CoIrPt2Cu2 (C2/m)

CoIrPt2Cu2 was derived from CoPtCu (C2/m; itself made from Cu by substitution) by making a 1 + 1 superlattice of Co and Ir (001) planes ({101} on the underlying tetragonal axes).

How was it computed?
PBEsol: plane-wave DFT (VASP), gave the structure
MACE-MPA-0: machine-learned potential, relaxed for itself
r2SCAN: meta-GGA DFT (VASP), at the PBEsol geometry

Computing times, on virtual CPUs of a shared Intel Xeon server
Method | k-points | One run
PBEsol (VASP) | 14×7×14 | not given
r2SCAN (VASP) | 14×7×14 | not given
MACE-MPA-0 | n/a | under 1 s on 1 CPU
PBEsol+DMFT (w2dynamics) | 14×8×14 | 6.8 min on 16 CPUs
One run is the wall time to compute the 6-atom cell from scratch, at fixed geometry with those k-points, plus any analysis of its bands, orbitals and charges, which differs between methods. DMFT's k-points and times are for primitive cells, which can have fewer atoms, and one run covers its bands and all the iterations of its loop.

The density of states is a broadened average over interpolated bands, and can be 20% or more from the value at the Fermi level itself. The spins were started parallel, and another order may lie lower. The k-mesh alone can make changes of about 3% in the density of states, so its trend here is hardly resolved.

Where are the atoms?
data_CoIrPt2Cu2
_symmetry_space_group_name_H-M 'C2/m'
_symmetry_Int_Tables_number 12
_cell_length_a 11.588
_cell_length_b 2.668
_cell_length_c 5.204
_cell_angle_alpha 90
_cell_angle_beta 100.98
_cell_angle_gamma 90
loop_
_atom_site_label
_atom_site_fract_x
_atom_site_fract_y
_atom_site_fract_z
Ir1 0 0 0
Co1 0 0 0.5
Cu1 0.3357 0 0.171
Pt1 0.6635 0 0.3308

What does the calculation predict?
Property | PBEsol | MACE-MPA-0 | r2SCAN
Formation energy (eV/atom) | 0.007 | −0.011 | n/a
Spin moment per atom (μB) | 0.42 | n/a | 0.47
Volume per atom (Å³) | 13.17 | 13.70 | n/a
Bulk modulus (GPa) | n/a | 219 | n/a
Density of states within 0.4 eV of E_F (states/eV per atom) | 1.03 | n/a | 0.70

It has no band gap in PBEsol, and the states at the Fermi level are mainly Co d, Ir d and Pt d. Dynamical mean-field theory (PBEsol+DMFT in w2dynamics; U = 7.3 eV and J = 0.88 eV on Co d) describes the paramagnet at 600 K. Such results depend on U and J. The paramagnet is a metal whose quasiparticles are damped, so its mass enhancement is rough. It has a mass enhancement of 2.7 and unscreened d moments of up to 1.5 μB.

What is known of its stability?
At 0 K, MACE-MPA-0 finds no imaginary vibration in a supercell of 48 atoms.